Relaxed structures: In2Al2As2SbP

The P and Sb atoms of In2Al2As2SbP were arranged in different patterns on the sites that they share. All patterns used one cell of 24 atoms with 6 of these sites, and the atoms and the lattice relaxed.

In2Al2As2SbP (P1), relaxed in PBE (VASP):
24
Lattice="4.2472 0.0324 6.0186 0 8.5082 0.0003 -8.4898 0.0324 6.0154" pbc="T T T"
P 0 7.492 0.112
As -2.122 5.467 2.881
Sb -2.122 0.937 3.121
Sb 2.124 0.937 3.122
In -4.245 5.471 4.477
In 0.001 5.471 4.478
Al -4.244 0.975 4.717
Al 0.001 0.975 4.718
As -4.244 3.178 5.903
As 0.001 3.178 5.904
P -4.244 7.524 6.128
P 0.002 7.524 6.13
Al -6.366 7.452 7.396
Al -2.121 7.452 7.397
Al 2.125 7.452 7.398
In -6.367 3.255 7.493
In -2.122 3.255 7.494
In 2.124 3.255 7.495
As -6.366 5.499 8.897
As -2.12 5.499 8.898
Sb -2.12 0.97 9.138
In -4.243 5.503 10.494
Al -4.243 1.007 10.734
As -4.243 3.211 11.92

In2Al2As2SbP (P1), P1 order with 56% unlike pairs, relaxed in PBE (VASP):
24
Lattice="4.2505 0.0215 6.0086 0.0012 8.5071 -0.016 -8.5037 0.0196 6.0105" pbc="T T T"
P 0.045 7.539 0.092
Al -1.942 7.398 1.471
As -2.139 5.424 2.912
P 2.169 0.947 3.069
Sb -2.086 0.97 3.126
In 0.035 5.337 4.387
Al 0.201 1.103 4.451
In -4.291 5.487 4.49
Al -4.247 0.967 4.711
As 0.032 3.136 5.836
As -4.264 3.16 5.888
Sb 0.023 7.547 6.092
P -4.342 7.552 6.146
In -2.109 3.202 7.429
In -6.353 3.111 7.524
In 2.082 3.246 7.472
Al -2.308 7.446 7.468
Al -6.396 7.572 7.49
As -6.337 5.459 8.842
As -2.155 5.439 8.887
Sb -2.19 0.982 9.172
In -4.249 5.44 10.53
Al -4.43 0.999 10.623
As -4.276 3.134 11.94
